Computed properties of SnLa2TiO6 (P21/c)

SnLa2TiO6 was modelled from MgLa2TiO6 (P21/c) by replacing Mg by Sn.

How was it computed?
The geometry is from HSE06 (420 eV cutoff) under symmetry constraints. Values from r2SCAN and the machine-learned potential SevenNet-l3i5 follow a separate relaxation.

Computing times, on virtual CPUs of a shared Intel Xeon server
Method | k-points | One run
HSE06 | 8×6×4 | 2.2 min on 12 CPUs
r2SCAN | 8×6×4 | 4.7 min on 2 CPUs
r2SCAN+rVV10 | 8×6×4 | 2.9 min on 6 CPUs
SevenNet-l3i5 | n/a | under 1 s on 1 CPU
One run is the wall time to compute the 20-atom cell from scratch, at fixed geometry with those k-points, plus any analysis of its bands, orbitals and charges, which differs between methods.

A machine-learned potential finds that this structure, once disturbed, distorts and gains at least 23 meV per atom.

What does the calculation predict?
Band gap (eV): HSE06 gives 2.00, r2SCAN gives 1.21
Formation energy (eV/atom): HSE06 gives −2.871, r2SCAN gives −3.031
Volume per atom (Å³): HSE06 gives 14.30, r2SCAN gives 14.35, SevenNet-l3i5 gives 14.53
Bulk modulus (GPa): SevenNet-l3i5 gives 123

In HSE06 the gap is indirect.

What is known of its stability?
At 0 K, SevenNet-l3i5 finds it unstable, with imaginary vibration at the zone centre (down to 157i cm⁻¹).

Where are the atoms?
The crystal is monoclinic (P21/c). Its primitive cell in POSCAR format:
SnLa2TiO6
1.0
5.6632 0 -0.0159
0 6.0638 0
-5.6799 0 8.3434
O Sn Ti La
12 2 2 4
Direct
0.1594 0.5695 0.7825
0.8406 0.4305 0.2175
0.8406 0.0695 0.7175
0.1594 0.9305 0.2825
0.2621 0.1681 0.5472
0.7379 0.8319 0.4528
0.7379 0.6681 0.9528
0.2621 0.3319 0.0472
0.419 0.7314 0.5832
0.581 0.2686 0.4168
0.581 0.2314 0.9168
0.419 0.7686 0.0832
0 0.5 0.5
0 0 0
0.5 0.5 0
0.5 0 0.5
0.2591 0.5545 0.2419
0.7409 0.4455 0.7581
0.7409 0.0545 0.2581
0.2591 0.9455 0.7419